Relaxed structures: Ge2SiC

Films of Ge2SiC with (010) faces were cut to different thicknesses. Each has the bulk's composition, and bare surfaces. Indices refer to the conventional cell of the ordered crystal (Cm). The in-plane lattice was held at the bulk's, and all atoms relaxed.

Ge2SiC (Cm), relaxed in PBEsol (Quantum ESPRESSO):
{"group": "Cm", "cell": {"a": 14.761, "b": 3.136, "c": 6.08, "beta": 101.34}, "sites": [["C", "2a", 0.1646, 0, 0.4645], ["C", "2a", 0.2957, 0.5, 0.2277], ["Ge", "2a", 0.1519, 0, 0.7635], ["Ge", "2a", 0.2996, 0, 0.0361], ["Ge", "2a", 0.4124, 0, 0.7825], ["Ge", "2a", 0.4221, 0.5, 0.4313], ["Si", "2a", 0.0719, 0.5, 0.9672], ["Si", "2a", 0.1817, 0.5, 0.3273]]}

The (010) surface of Ge2SiC (Cm), 4.7 Å film, relaxed in PBEsol (Quantum ESPRESSO):
24
Lattice="6.0841 -0.0289 0 -2.9112 14.4904 0 0 0 16.1648" pbc="T T F"
Ge 0.621 9.202 6.114
Ge 0.704 5.417 6.161
Ge 0.225 3.01 6.586
C 2.113 10.169 6.615
Ge 1.759 0.973 6.788
Si 1.597 11.929 6.763
Si 3.188 13.717 6.851
C 1.961 4.343 7.379
Ge 4.226 0.711 8.082
C 4.961 2.688 8.082
Si 3.699 4.111 8.082
Si -0.806 5.856 8.082
Ge -0.705 8.226 8.082
Ge 3.41 9.913 8.082
Ge -1.465 12.146 8.082
C 0.419 12.365 8.082
C 1.961 4.343 8.786
Si 3.188 13.717 9.314
Ge 1.759 0.973 9.377
Si 1.597 11.929 9.402
C 2.113 10.169 9.55
Ge 0.225 3.01 9.579
Ge 0.704 5.417 10.004
Ge 0.621 9.202 10.051

The (010) surface of Ge2SiC (Cm), 7.9 Å film, relaxed in PBEsol (Quantum ESPRESSO):
40
Lattice="6.0841 -0.0289 0 -2.9112 14.4904 0 0 0 19.3296" pbc="T T F"
Ge 4.871 3.057 6.309
C 2.929 9.613 6.574
Si -2.35 13.24 6.572
C 2.014 6.01 6.746
Si 2.257 11.271 6.84
Ge 0.287 5.2 6.85
Ge 0.36 1.157 7.124
Ge 2.083 7.941 7.132
C 3.702 3.331 7.965
Si 3.002 5.092 8.038
Ge -1.855 10.034 7.998
Ge -0.747 12.293 7.992
C 0.964 11.48 8.093
Ge 2.728 1.509 8.258
Si -1.149 6.504 8.331
Ge 0.06 8.589 8.384
Ge 0.286 1.15 9.665
Ge 4.788 3.104 9.665
Ge 0.332 4.977 9.665
C 2.183 5.454 9.665
Ge 2.753 7.666 9.665
C 3.174 9.892 9.665
Si 1.891 11.262 9.665
Si -2.434 13.14 9.665
Ge 0.06 8.589 10.945
Si -1.149 6.504 10.998
Ge 2.728 1.509 11.072
C 0.964 11.48 11.236
Si 3.002 5.092 11.292
Ge -1.855 10.034 11.332
Ge -0.747 12.293 11.338
C 3.702 3.331 11.365
Ge 0.36 1.157 12.206
Ge 2.083 7.941 12.198
Ge 0.287 5.2 12.479
Si 2.257 11.271 12.49
C 2.014 6.01 12.584
C 2.929 9.613 12.756
Si -2.35 13.24 12.758
Ge 4.871 3.057 13.021
